Relaxed structures: YScAl2N4

In YScAl2N4, every Sc atom was replaced by Ga or In. Each began in the structure of YScAl2N4, and the atoms and the lattice relaxed within its symmetry.

YGaAl2N4 (Pmmm), held on the lattice of YScAl2N4, relaxed in PBEsol (Quantum ESPRESSO):
{"group": "Pmmm", "cell": {"a": 3.122, "b": 4.454, "c": 6.275}, "sites": [["Al", "2t", 0.5, 0.5, 0.2652], ["Ga", "1c", 0, 0, 0.5], ["N", "1e", 0, 0.5, 0], ["N", "1g", 0, 0.5, 0.5], ["N", "2s", 0.5, 0, 0.2752], ["Y", "1a", 0, 0, 0]]}
